Relaxed structures: PdPBr

In PdPBr, a fraction x of the P atoms was replaced by As. Every composition used one cell of 12 atoms with 4 of these sites, and the atoms and the lattice relaxed.

Pd4As3PBr4 (P1), relaxed in PBE (VASP):
12
Lattice="0.0078 -0.0239 -5.9073 0.0094 6.8834 0.027 6.9091 0.0093 -0.0086" pbc="T T T"
Pd 5.89 0.402 -5.705
Br 0.868 3.926 -5.056
P 3.862 6.1 -5.133
As 0.417 0.737 -3.767
Br 4.305 2.901 -3.751
Pd 2.71 6.497 -3.197
Pd 0.941 2.854 -2.725
As 2.997 4.291 -2.14
Br 6.095 6.209 -2.117
Br 2.612 0.575 -0.804
As 6.433 2.601 -0.781
Pd 4.428 4.118 -0.157
